Monoclinic Pd2CrNiO4 from first principles

This crystal was modelled from Pd2CoNiO4 (P2/m; itself made from PdCoO2 by substitution) by replacing Co by Cr.

Method
We optimised the atoms and lattice with plane-wave PBEsol in VASP, keeping the symmetry. For comparison we relaxed it with the machine-learned potential SevenNet-0.

Computing times, on virtual CPUs of a shared server
Method | k-points | One run
PBEsol (VASP) | 8×13×6 | 6.8 min on 16 CPUs
SevenNet-0 | n/a | under 1 s on 1 CPU
One run is the wall time to compute the 8-atom cell from scratch, at fixed geometry with those k-points, plus any analysis of its bands, orbitals and charges, which differs between methods.

The density of states is a broadened average over interpolated bands, and can be 20% or more from the value at the Fermi level itself. PBEsol often misses the gap of magnetic compounds like this one. The spins were started parallel, and another order may lie lower.

Properties
Property | Method and value
Formation energy (eV/atom) | PBEsol gives −1.074
Spin moment per atom (μB) | PBEsol gives 0.49
Volume per atom (Å³) | PBEsol gives 10.69, SevenNet-0 gives 11.96
Bulk modulus (GPa) | SevenNet-0 gives 112
Density of states at E_F (states/eV per atom) | PBEsol gives 0.57

It has no band gap in PBEsol, and the states at the Fermi level are mainly Pd d, Cr d, Ni d and O p. In Quantum ESPRESSO, PBEsol converged to another spin state.

Stability
At 0 K, SevenNet-0 finds it unstable, with imaginary vibration in a supercell of 32 atoms (down to 74i cm⁻¹).

Structure
data_Pd2CrNiO4
_symmetry_space_group_name_H-M 'P2/m'
_symmetry_Int_Tables_number 10
_cell_length_a 4.937
_cell_length_b 2.892
_cell_length_c 6.205
_cell_angle_alpha 90
_cell_angle_beta 105.05
_cell_angle_gamma 90
loop_
_atom_site_label
_atom_site_fract_x
_atom_site_fract_y
_atom_site_fract_z
O1 0.1102 0 0.3307
O2 0.603 0.5 0.3297
Cr1 0.5 0 0.5
Ni1 0 0.5 0.5
Pd1 0 0 0
Pd2 0.5 0.5 0